Relaxed structures: MgZnO2

In MgZnO2, every O atom was replaced by Se or Te. Each began in the structure of MgZnO2, and the atoms and the lattice relaxed within its symmetry.

MgZnO2 (Pmc21), relaxed in PBE+D3(BJ) (Quantum ESPRESSO):
{"group": "Pmc2_1", "cell": {"a": 3.279, "b": 5.628, "c": 5.182}, "sites": [["Mg", "2a", 0, 0.3288, 0.9983], ["O", "2a", 0, 0.3376, 0.3804], ["O", "2b", 0.5, 0.1683, 0.8839], ["Zn", "2b", 0.5, 0.168, 0.498]]}

MgZnO2 (Pmc21), relaxed in LDA (SIESTA):
{"group": "Pmc2_1", "cell": {"a": 3.247, "b": 5.578, "c": 5.075}, "sites": [["Mg", "2a", 0, 0.3281, 0.9966], ["O", "2a", 0, 0.335, 0.3845], ["O", "2b", 0.5, 0.166, 0.8831], ["Zn", "2b", 0.5, 0.1669, 0.4964]]}

MgZnSe2 (Pmc21), relaxed in PBE (VASP):
{"group": "Pmc2_1", "cell": {"a": 4.144, "b": 7.206, "c": 6.775}, "sites": [["Mg", "2a", 0, 0.3295, 0.0026], ["Se", "2a", 0, 0.3268, 0.3863], ["Se", "2b", 0.5, 0.1576, 0.8699], ["Zn", "2b", 0.5, 0.1638, 0.5019]]}

MgZnSe2 (Pmc21), relaxed in PBE+D3(BJ) (Quantum ESPRESSO):
{"group": "Pmc2_1", "cell": {"a": 4.078, "b": 7.098, "c": 6.683}, "sites": [["Mg", "2a", 0, 0.3295, 0.003], ["Se", "2a", 0, 0.3273, 0.386], ["Se", "2b", 0.5, 0.1573, 0.8696], ["Zn", "2b", 0.5, 0.1643, 0.5021]]}

MgZnSe2 (Pmc21), relaxed in LDA (SIESTA):
{"group": "Pmc2_1", "cell": {"a": 4.077, "b": 7.09, "c": 6.651}, "sites": [["Mg", "2a", 0, 0.3286, 0.0033], ["Se", "2a", 0, 0.3263, 0.3883], ["Se", "2b", 0.5, 0.1567, 0.8685], ["Zn", "2b", 0.5, 0.1636, 0.5005]]}

MgZnTe2 (Pmc21), relaxed in PBE (VASP):
{"group": "Pmc2_1", "cell": {"a": 4.469, "b": 7.793, "c": 7.354}, "sites": [["Mg", "2a", 0, 0.3305, 0.0034], ["Te", "2a", 0, 0.3247, 0.3869], ["Te", "2b", 0.5, 0.1564, 0.8679], ["Zn", "2b", 0.5, 0.1629, 0.5024]]}
